Relaxed structures: Pd5InP

In Pd5InP, one P atom in 4 was replaced by S, As or Se. All runs used one cell of 28 atoms, in which the atoms and the lattice relaxed.

S substituting for P in Pd5InP (P4/mmm), 1 in 4, relaxed in r2SCAN (VASP):
{"group": "I4/mmm", "cell": {"a": 7.932, "c": 13.911}, "sites": [["In", "8f", 0.25, 0.25, 0.25], ["P", "2b", 0, 0, 0.5], ["P", "4c", 0, 0.5, 0], ["Pd", "4d", 0, 0.5, 0.25], ["Pd", "4e", 0, 0, 0.2503], ["Pd", "16n", 0, 0.2497, 0.3995], ["Pd", "16n", 0, 0.2522, 0.1021], ["S", "2a", 0, 0, 0]]}

S substituting for P in Pd5InP (P4/mmm), 1 in 4, relaxed in PBEsol (VASP):
{"group": "I4/mmm", "cell": {"a": 7.866, "c": 13.791}, "sites": [["In", "8f", 0.25, 0.25, 0.25], ["P", "2b", 0, 0, 0.5], ["P", "4c", 0, 0.5, 0], ["Pd", "4d", 0, 0.5, 0.25], ["Pd", "4e", 0, 0, 0.2503], ["Pd", "16n", 0, 0.2499, 0.3994], ["Pd", "16n", 0, 0.2514, 0.1017], ["S", "2a", 0, 0, 0]]}

As substituting for P in Pd5InP (P4/mmm), 1 in 4, relaxed in r2SCAN (VASP):
{"group": "I4/mmm", "cell": {"a": 7.944, "c": 13.958}, "sites": [["As", "2a", 0, 0, 0], ["In", "8f", 0.25, 0.25, 0.25], ["P", "2b", 0, 0, 0.5], ["P", "4c", 0, 0.5, 0], ["Pd", "4d", 0, 0.5, 0.25], ["Pd", "4e", 0, 0, 0.2496], ["Pd", "16n", 0, 0.2488, 0.3995], ["Pd", "16n", 0, 0.255, 0.1029]]}

As substituting for P in Pd5InP (P4/mmm), 1 in 4, relaxed in PBEsol (VASP):
{"group": "I4/mmm", "cell": {"a": 7.884, "c": 13.832}, "sites": [["As", "2a", 0, 0, 0], ["In", "8f", 0.25, 0.25, 0.25], ["P", "2b", 0, 0, 0.5], ["P", "4c", 0, 0.5, 0], ["Pd", "4d", 0, 0.5, 0.25], ["Pd", "4e", 0, 0, 0.2496], ["Pd", "16n", 0, 0.2489, 0.3994], ["Pd", "16n", 0, 0.255, 0.103]]}

Se substituting for P in Pd5InP (P4/mmm), 1 in 4, relaxed in r2SCAN (VASP):
{"group": "I4/mmm", "cell": {"a": 7.968, "c": 13.945}, "sites": [["In", "8f", 0.25, 0.25, 0.25], ["P", "2b", 0, 0, 0.5], ["P", "4c", 0, 0.5, 0], ["Pd", "4d", 0, 0.5, 0.25], ["Pd", "4e", 0, 0, 0.25], ["Pd", "16n", 0, 0.2486, 0.3995], ["Pd", "16n", 0, 0.2569, 0.1042], ["Se", "2a", 0, 0, 0]]}

Se substituting for P in Pd5InP (P4/mmm), 1 in 4, relaxed in PBEsol (VASP):
{"group": "I4/mmm", "cell": {"a": 7.902, "c": 13.827}, "sites": [["In", "8f", 0.25, 0.25, 0.25], ["P", "2b", 0, 0, 0.5], ["P", "4c", 0, 0.5, 0], ["Pd", "4d", 0, 0.5, 0.25], ["Pd", "4e", 0, 0, 0.2499], ["Pd", "16n", 0, 0.2488, 0.3994], ["Pd", "16n", 0, 0.2562, 0.1039], ["Se", "2a", 0, 0, 0]]}
